Relaxed structures: InGa4Al3N8

One point defect at a time was put into InGa4Al3N8: Ga vacancy (site 4 of 4); Ga-on-In antisite. The perfect cell has 64 atoms. Its lattice was held, and the atoms relaxed.

InGa4Al3N8 (Pm), relaxed in HSE06:
{"group": "Pm", "cell": {"a": 5.548, "b": 3.191, "c": 10.353, "beta": 90.01}, "sites": [["Al", "1a", 0.8296, 0, 0.4981], ["Al", "1b", 0.6669, 0.5, 0.7514], ["Al", "1b", 0.668, 0.5, 0.2527], ["Ga", "1a", 0.1624, 0, 0.2514], ["Ga", "1a", 0.828, 0, 0.0034], ["Ga", "1b", 0.3381, 0.5, 0.493], ["Ga", "1b", 0.3386, 0.5, 0.0073], ["In", "1a", 0.1669, 0, 0.7492], ["N", "1a", 0.1604, 0, 0.5437], ["N", "1a", 0.1632, 0, 0.0621], ["N", "1a", 0.8081, 0, 0.8134], ["N", "1a", 0.8231, 0, 0.3136], ["N", "1b", 0.3407, 0.5, 0.3056], ["N", "1b", 0.3625, 0.5, 0.8214], ["N", "1b", 0.6698, 0.5, 0.0705], ["N", "1b", 0.6736, 0.5, 0.5631]]}

InGa4Al3N8 (Pm), relaxed in PBEsol:
{"group": "Pm", "cell": {"a": 5.549, "b": 3.193, "c": 10.379, "beta": 90.02}, "sites": [["Al", "1a", 0.8292, 0, 0.498], ["Al", "1b", 0.6673, 0.5, 0.7511], ["Al", "1b", 0.6683, 0.5, 0.2525], ["Ga", "1a", 0.1621, 0, 0.2514], ["Ga", "1a", 0.8281, 0, 0.003], ["Ga", "1b", 0.3382, 0.5, 0.0074], ["Ga", "1b", 0.3385, 0.5, 0.4929], ["In", "1a", 0.1669, 0, 0.7488], ["N", "1a", 0.1608, 0, 0.5435], ["N", "1a", 0.163, 0, 0.0624], ["N", "1a", 0.8078, 0, 0.8137], ["N", "1a", 0.8232, 0, 0.3137], ["N", "1b", 0.3404, 0.5, 0.3057], ["N", "1b", 0.3627, 0.5, 0.8222], ["N", "1b", 0.6699, 0.5, 0.0703], ["N", "1b", 0.6736, 0.5, 0.5633]]}

A neutral Ga vacancy (site 4 of 4) in InGa4Al3N8 (Pm), 64-atom cell, spin-polarized, relaxed in HSE06:
63
Lattice="-5.5476 6.3829 0.0005 -5.5476 -6.3829 0.0005 5.5466 0 10.3524" pbc="T T T"
Ga -9.195 -1.621 0.038
Ga -3.648 -1.57 0.037
Ga -3.693 1.596 0.059
N -4.642 0 0.641
N -4.642 3.191 0.641
N -4.786 -2.976 0.708
N -7.391 -1.592 0.729
N -1.844 -1.6 0.729
N -10.334 -0.215 0.708
N -1.856 1.596 0.728
N -7.131 1.596 0.783
Ga -4.648 -3.191 2.637
Al -7.391 -1.596 2.621
Al -1.843 -1.595 2.621
Ga -4.647 0.001 2.606
Ga 0.899 -0.001 2.636
Al -1.854 1.596 2.622
Ga -4.647 3.191 2.606
Al -7.382 1.596 2.653
N -3.657 -4.787 3.132
N -6.536 -3.195 3.248
N -3.656 -1.592 3.172
N -0.989 0.004 3.248
N -3.665 1.596 3.176
N -3.656 4.783 3.172
N -6.528 -0.007 3.257
N -6.528 3.198 3.257
Ga -3.666 -4.787 5.094
Ga -3.672 -1.581 5.113
Ga -3.675 1.596 5.133
Ga -3.672 4.772 5.113
Al -0.934 -3.185 5.168
Al -6.481 -0.006 5.168
Al -0.949 0.006 5.156
Al -0.949 3.185 5.156
N -4.653 -3.194 5.604
N 0.894 0.002 5.604
N -4.659 -0.003 5.655
N -4.659 3.195 5.655
N -1.813 -4.787 5.815
N -1.808 -1.593 5.822
N -1.8 1.596 5.827
N -1.808 4.784 5.822
In 0.932 -0.003 7.727
In 0.932 3.194 7.727
Al -1.85 -4.787 7.759
In 0.958 -3.234 7.817
Al -1.84 -1.597 7.757
In -4.589 0.043 7.818
Al -1.862 1.596 7.799
Al -1.84 4.788 7.757
N -1.07 -3.195 8.403
N -1.048 -0.013 8.402
N 4.478 0.003 8.403
N -1.048 3.204 8.402
N -3.526 -1.61 8.488
N 2.022 -1.582 8.487
N -3.5 1.596 8.543
N 2.008 1.596 8.491
Ga -1.02 -3.206 10.348
Ga -0.95 -0.037 10.342
Ga 4.528 0.014 10.347
Ga -0.95 3.229 10.342

A neutral Ga vacancy (site 4 of 4) in InGa4Al3N8 (Pm), 64-atom cell, spin-polarized, relaxed in PBEsol:
63
Lattice="-5.5487 6.3864 0.0011 -5.5487 -6.3864 0.0011 5.5467 0 10.3782" pbc="T T T"
Ga -6.541 -3.206 0.013
Ga -6.509 -0.019 0.007
Ga -0.993 0.012 0.012
Ga -6.509 3.213 0.007
Ga -9.211 -1.598 0.056
Ga -3.662 -1.595 0.055
Ga -3.686 1.597 0.069
N -4.642 0.001 0.65
N -4.642 3.192 0.65
N -4.763 -3.018 0.696
N -7.394 -1.593 0.732
N -1.845 -1.6 0.731
N -10.312 -0.175 0.697
N -1.854 1.597 0.733
N -7.172 1.597 0.767
Ga -4.648 -3.198 2.607
Al -7.389 -1.599 2.627
Al -1.84 -1.594 2.626
Ga -4.653 -0.001 2.613
Ga 0.901 0.005 2.606
Al -7.389 1.597 2.627
Al -1.85 1.597 2.629
Ga -4.653 3.194 2.613
N -3.661 -4.79 3.153
N -3.659 -1.594 3.182
N -3.669 1.597 3.19
N -3.659 4.787 3.182
N -6.535 -3.198 3.26
N -6.53 -0.005 3.266
N -0.986 0.005 3.259
N -6.53 3.198 3.266
Ga -3.669 -4.79 5.104
Ga -3.671 -1.589 5.123
Ga -3.672 1.597 5.143
Ga -3.671 4.782 5.123
Al -0.944 -3.191 5.176
Al -6.492 -0.002 5.177
Al -0.946 0.001 5.166
Al -0.946 3.192 5.166
N -4.652 -3.195 5.63
N 0.896 0.002 5.629
N -4.658 -0.002 5.669
N -4.658 3.196 5.669
N -1.815 -4.79 5.839
N -1.81 -1.594 5.842
N -1.8 1.597 5.847
N -1.81 4.788 5.842
Al -1.852 -4.79 7.783
In 0.927 -3.202 7.826
Al -1.842 -1.594 7.782
In -4.622 0.009 7.827
In 0.937 -0.002 7.755
Al -1.812 1.597 7.807
In 0.937 3.195 7.755
Al -1.842 4.788 7.782
N -1.081 -3.195 8.437
N -1.047 -0.013 8.435
N 4.467 0.002 8.436
N -1.047 3.206 8.435
N -3.526 -1.606 8.526
N 2.023 -1.587 8.525
N -3.508 1.597 8.461
N 2.01 1.597 8.529

A neutral Ga vacancy (site 4 of 4) in InGa4Al3N8 (Pm), 64-atom cell, spin-polarized, relaxed in r2SCAN:
63
Lattice="-5.5516 6.383 0 -5.5516 -6.383 0 5.5516 0 10.3715" pbc="T T T"
Ga -6.56 -3.206 0
Ga -9.204 -1.611 0.044
Ga -3.653 -1.58 0.044
Ga -1.009 0.014 0
Ga -3.692 1.596 0.063
N -4.645 -0.001 0.644
N -4.645 3.192 0.644
N -4.779 -2.994 0.701
N -7.395 -1.593 0.732
N -1.843 -1.599 0.732
N -10.33 -0.198 0.701
N -1.856 1.596 0.732
N -7.154 1.596 0.774
Ga -4.651 -3.194 2.625
Al -7.395 -1.597 2.624
Al -1.843 -1.595 2.624
Ga -4.653 0 2.61
Ga 0.9 0.002 2.625
Al -7.391 1.596 2.639
Al -1.853 1.596 2.625
Ga -4.653 3.191 2.61
N -3.66 -4.787 3.142
N -3.658 -1.593 3.177
N -3.667 1.596 3.183
N -3.658 4.784 3.177
N -6.542 -3.195 3.254
N -6.535 -0.005 3.262
N -0.99 0.004 3.254
N -6.535 3.197 3.262
Ga -3.669 -4.787 5.101
Ga -3.674 -1.583 5.12
Ga -3.677 1.596 5.139
Ga -3.674 4.775 5.12
Al -0.939 -3.187 5.173
Al -6.49 -0.004 5.173
Al -0.95 0.004 5.162
Al -0.95 3.187 5.162
N -4.658 -3.194 5.614
N 0.893 0.002 5.614
N -4.664 -0.002 5.663
N -4.664 3.194 5.663
N -1.814 -4.787 5.83
N -1.809 -1.593 5.836
N -1.8 1.596 5.842
N -1.809 4.785 5.836
In 0.936 -0.003 7.744
In 0.936 3.194 7.744
Al -1.851 -4.787 7.776
In 0.948 -3.222 7.83
Al -1.84 -1.596 7.773
In -4.603 0.031 7.83
Al -1.841 1.596 7.812
Al -1.84 4.787 7.773
N -1.076 -3.195 8.423
N -1.05 -0.013 8.422
N 4.475 0.003 8.424
N -1.05 3.205 8.422
N -3.521 -1.608 8.512
N 2.031 -1.584 8.512
N -3.498 1.596 8.529
N 2.016 1.596 8.516
Ga -0.955 -0.03 10.366
Ga -0.955 3.222 10.366

A neutral Ga-on-In antisite in InGa4Al3N8 (Pm), 64-atom cell, relaxed in HSE06:
64
Lattice="-5.5476 6.3829 0.0005 -5.5476 -6.3829 0.0005 5.5466 0 10.3524" pbc="T T T"
Ga -6.506 -3.196 0.036
Ga -3.682 -1.576 0.045
Ga -6.475 0 0.012
Ga -0.955 0 0.031
Ga -3.682 1.576 0.045
Ga -6.506 3.196 0.036
Ga -9.209 -1.595 0.068
Ga -9.209 1.595 0.068
N -4.636 -3.188 0.628
N -10.189 0 0.639
N -4.636 3.188 0.628
N -7.373 -1.588 0.724
N -1.845 -1.591 0.722
N -4.64 0 0.657
N -7.373 1.588 0.724
N -1.845 1.591 0.722
Ga -4.64 -3.192 2.602
Al -7.391 -1.591 2.619
Al -1.841 -1.593 2.619
Ga -4.643 0 2.61
Ga 0.903 0 2.6
Al -7.391 1.591 2.619
Al -1.841 1.593 2.619
Ga -4.64 3.192 2.602
N -3.662 -4.795 3.186
N -6.527 -3.19 3.241
N -3.655 -1.597 3.168
N -6.527 0 3.249
N -3.655 1.597 3.168
N -6.527 3.19 3.241
N -3.662 4.795 3.186
N -0.967 0 3.268
Ga -3.685 -4.801 5.14
Ga -3.669 -1.599 5.11
Ga -3.669 1.599 5.11
Ga -3.685 4.801 5.14
Al -0.947 -3.196 5.155
Al -6.493 0 5.157
Al -0.929 0 5.195
Al -0.947 3.196 5.155
N -4.662 -3.189 5.636
N -4.657 0 5.631
N -4.662 3.189 5.636
N -1.814 -4.79 5.828
N -1.808 -1.6 5.829
N 0.891 0 5.785
N -1.808 1.6 5.829
N -1.814 4.79 5.828
Al -1.884 -4.809 7.772
In 0.919 -3.18 7.764
Al -1.814 -1.592 7.772
In -4.623 0 7.756
Ga 0.933 0 7.768
Al -1.814 1.592 7.772
In 0.919 3.18 7.764
Al -1.884 4.809 7.772
N -1.087 -3.216 8.422
N 1.927 -1.489 8.444
N -0.928 0 8.371
N 4.479 0 8.421
N 1.927 1.489 8.444
N -1.087 3.216 8.422
N -3.515 -1.597 8.494
N -3.515 1.597 8.494

A neutral Ga-on-In antisite in InGa4Al3N8 (Pm), 64-atom cell, relaxed in PBEsol:
64
Lattice="-5.5487 6.3864 0.0011 -5.5487 -6.3864 0.0011 5.5467 0 10.3782" pbc="T T T"
Ga -6.507 -3.198 0.033
Ga -3.685 -1.577 0.044
Ga -6.477 0 0.008
Ga -0.955 0 0.027
Ga -3.685 1.577 0.044
Ga -6.507 3.198 0.033
Ga -9.213 -1.596 0.07
Ga -9.213 1.596 0.07
N -4.638 -3.19 0.634
N -10.192 0 0.645
N -4.638 3.19 0.634
N -7.374 -1.588 0.724
N -1.846 -1.592 0.722
N -4.642 0 0.662
N -7.374 1.588 0.724
N -1.846 1.592 0.722
Ga -4.643 -3.194 2.609
Al -7.391 -1.591 2.624
Al -1.84 -1.594 2.623
Ga -4.646 0 2.616
Ga 0.901 0 2.606
Al -7.391 1.591 2.624
Al -1.84 1.594 2.623
Ga -4.643 3.194 2.609
N -3.664 -4.798 3.196
N -6.528 -3.191 3.249
N -3.657 -1.598 3.178
N -3.657 1.598 3.178
N -6.528 3.191 3.249
N -3.664 4.798 3.196
N -6.527 0 3.258
N -0.967 0 3.277
Ga -3.669 -1.599 5.122
Ga -3.669 1.599 5.122
Ga -3.685 -4.805 5.154
Al -0.949 -3.198 5.167
Al -6.497 0 5.17
Al -0.93 0 5.206
Al -0.949 3.198 5.167
Ga -3.685 4.805 5.154
N -4.661 -3.191 5.649
N -4.656 0 5.643
N -4.661 3.191 5.649
N -1.815 -4.792 5.845
N -1.809 -1.601 5.845
N 0.892 0 5.804
N -1.809 1.601 5.845
N -1.815 4.792 5.845
Al -1.885 -4.811 7.79
In 0.919 -3.183 7.781
Al -1.813 -1.592 7.79
In -4.626 0 7.773
Ga 0.932 0 7.787
Al -1.813 1.592 7.79
In 0.919 3.183 7.781
Al -1.885 4.811 7.79
N -1.089 -3.218 8.446
N -0.927 0 8.394
N 4.476 0 8.445
N -1.089 3.218 8.446
N -3.514 -1.597 8.523
N 1.925 -1.488 8.47
N 1.925 1.488 8.47
N -3.514 1.597 8.523

A neutral Ga-on-In antisite in InGa4Al3N8 (Pm), 64-atom cell, relaxed in r2SCAN:
64
Lattice="-5.5516 6.383 0 -5.5516 -6.383 0 5.5516 0 10.3715" pbc="T T T"
Ga -6.511 -3.197 0.033
Ga -3.685 -1.575 0.043
Ga -6.479 0 0.009
Ga -0.956 0 0.029
Ga -3.685 1.575 0.043
Ga -6.511 3.197 0.033
Ga -9.215 -1.595 0.068
Ga -9.215 1.595 0.068
N -4.64 -3.188 0.63
N -10.197 0 0.641
N -4.64 3.188 0.63
N -7.378 -1.588 0.726
N -1.847 -1.591 0.724
N -4.644 0 0.66
N -7.378 1.588 0.726
N -1.847 1.591 0.724
Ga -4.645 -3.192 2.606
Al -7.395 -1.591 2.621
Al -1.841 -1.593 2.621
Ga -4.648 0 2.614
Ga 0.903 0 2.604
Al -7.395 1.591 2.621
Al -1.841 1.593 2.621
Ga -4.645 3.192 2.606
N -3.663 -4.795 3.192
N -6.533 -3.19 3.246
N -3.656 -1.597 3.174
N -3.656 1.597 3.174
N -6.533 3.19 3.246
N -3.663 4.795 3.192
N -6.533 0 3.255
N -0.969 0 3.275
Ga -3.687 -4.801 5.149
Ga -3.671 -1.599 5.117
Ga -3.671 1.599 5.117
Ga -3.687 4.801 5.149
Al -0.949 -3.196 5.162
Al -6.5 0 5.164
Al -0.93 0 5.202
Al -0.949 3.196 5.162
N -4.667 -3.189 5.642
N -4.662 0 5.636
N -4.667 3.189 5.642
N -1.814 -4.79 5.84
N -1.807 -1.6 5.842
N 0.89 0 5.797
N -1.807 1.6 5.842
N -1.814 4.79 5.84
Al -1.885 -4.809 7.785
In 0.921 -3.182 7.778
Al -1.812 -1.592 7.785
In -4.626 0 7.769
Ga 0.935 0 7.782
Al -1.812 1.592 7.785
In 0.921 3.182 7.778
Al -1.885 4.809 7.785
N -1.091 -3.217 8.438
N -0.926 0 8.386
N 4.478 0 8.438
N -1.091 3.217 8.438
N -3.509 -1.595 8.515
N 1.932 -1.486 8.462
N 1.932 1.486 8.462
N -3.509 1.595 8.515
